Nd6Ni2In (Immm)

The starting structure is that of Dy6Co2Ga (Immm), with Dy replaced by Nd, Co replaced by Ni, and Ga replaced by In.

Method
VASP relaxed the atoms and the lattice in PBE, with PBE PAW potentials (Ni_pv, In_d, Nd_3), a 520 eV cutoff, Gaussian smearing of 0.1 eV and 4×4×4 k-points along the computed cell's own vectors. The spins are collinear and spin–orbit coupling is left out, so no moment has an orbital part. An atom's moment is the part within a sphere round it, so the atoms' moments needn't add up to the cell's.

Computing times, on virtual CPUs of a shared Intel Xeon server
Method | k-points | Work | Runs | Total CPU time
PBE (VASP) | 4×4×4 | 1 cell of 18 atoms, relaxed | 4 | 8.3 h
A total includes any relaxation, mostly from another method's geometry, and further runs for band edges, spin states, other properties or references, whose cells and meshes can differ.

The 4f electrons of Nd are frozen in the core, as in Nd³⁺, so no computed moment includes theirs. By Hund's rules the free ion has 3.27 μB, from spin and orbit together, and a crystal's field can lower that. The PBE formation energy is against the pure elements, each relaxed by the same method, and has no fitted corrections. In a test on known compounds, such values lay typically 0.05 eV per atom from measured enthalpies, and over 0.18 in one case of ten. It doesn't show whether the crystal is stable against other compounds.

Results
Net spin moment of the 18-atom cell, without the 4f electrons of Nd: PBE gives 0.00 μB
Formation energy: PBE gives −0.266 eV/atom
Volume: PBE gives 28.13 Å³ per atom

In PBE the state given has no atom with a moment of 0.1 μB or more, and no gap or one of under 0.1 eV. Its spins started with sizes of 1.5 μB on Ni. The crystal was first relaxed from a start with parallel spins, and two other patterns of signs were then tried at that geometry. Both ended with much the same moments as the first. An order that wasn't tried may lie lower. The relaxation kept the symmetry of the atoms and their starting spins. Any distortions of under 0.02 Å were then averaged out.

Structure
The crystal is orthorhombic, Immm (No. 71), with a = 9.479 Å, b = 10.144 Å, c = 10.530 Å. These and the sites are of the conventional cell, and the computed one has 18 atoms.

Element | Site | Position | Spin moment in PBE, without the 4f electrons of Nd (μB)
Ni | 4h | 0, 0.1404, 1/2 | 0.00
Ni | 4i | 0, 0, 0.1188 | 0.00
In | 2b | 1/2, 0, 0 | 0.00
In | 2d | 0, 1/2, 0 | 0.00
Nd | 8l | 0, 0.2984, 0.2699 | 0.00
Nd | 8m | 0.1908, 0, 0.3227 | 0.00
Nd | 8n | 0.2058, 0.1838, 0 | 0.00